Magnetic moments of Mn4Co8Ga3Ge (R-3m)

The starting structure is Materials Project mp-1222222.

Method
VASP relaxed the atoms and the lattice in PBE, with PBE PAW potentials (Mn_pv, Co, Ga_d, Ge_d), a 520 eV cutoff, Gaussian smearing of 0.1 eV and 8×8×8 k-points along the computed cell's own vectors. The spins are collinear and spin–orbit coupling is left out, so no moment has an orbital part. An atom's moment is the part within a sphere round it, so the atoms' moments needn't add up to the cell's. In a test, such moments on V to Ni lay typically 0.2 to 0.4 μB from measured ordered moments.

Computing times, on virtual CPUs of a shared Intel Xeon server
Method | k-points | Work | Runs | Total CPU time
PBE (VASP) | 8×8×8 | 1 cell of 16 atoms, relaxed | 4 | 9.2 h
A total includes any relaxation, mostly from another method's geometry, and further runs for band edges, spin states, other properties or references, whose cells and meshes can differ.

The PBE formation energy is against the pure elements, each relaxed by the same method, and has no fitted corrections. In a test on known compounds, such values lay typically 0.05 eV per atom from measured enthalpies, and over 0.18 in one case of ten. It doesn't show whether the crystal is stable against other compounds.

Results
Property | Method and value
Net spin moment of the 16-atom cell | PBE gives 17.27 μB
Formation energy | PBE gives −0.237 eV/atom
Volume | PBE gives 11.69 Å³ per atom

In PBE the state given has parallel spins, and no gap or one of under 0.1 eV. Its spins started with sizes of 4 μB on Mn and 2.5 μB on Co. The crystal was first relaxed from a start with parallel spins, and two other patterns of signs were then tried at that geometry. Both ended with much the same moments as the first. An order that wasn't tried may lie lower. The relaxation kept the symmetry of the atoms and their starting spins. Any distortions of under 0.02 Å were then averaged out.

Structure
The crystal is trigonal (R-3m). Its 16-atom cell in fractional coordinates:
a, b, c = 4.044, 4.044, 13.413 Å; α, β, γ = 98.67°, 90°, 60°
Mn 0.125 0.75 0.625
Mn 0.3757 0.2486 0.8729
Mn 0.6243 0.7514 0.1271
Mn 0.875 0.25 0.375
Co 0.1876 0.6248 0.4373
Co 0.4375 0.1251 0.6876
Co 0.6869 0.6263 0.9394
Co 0.9382 0.1236 0.1854
Co 0.8124 0.3752 0.5627
Co 0.0618 0.8764 0.8146
Co 0.3131 0.3737 0.0606
Co 0.5625 0.8749 0.3124
Ga 0.25 0.5 0.25
Ga 0.5 0 0.5
Ga 0.75 0.5 0.75
Ge 0 0 0

Spin moments in μB, in the same order of atoms:
PBE: 2.77 2.84 2.84 2.77 0.78 0.80 0.80 0.84 0.78 0.84 0.80 0.80 −0.08 −0.08 −0.08 −0.06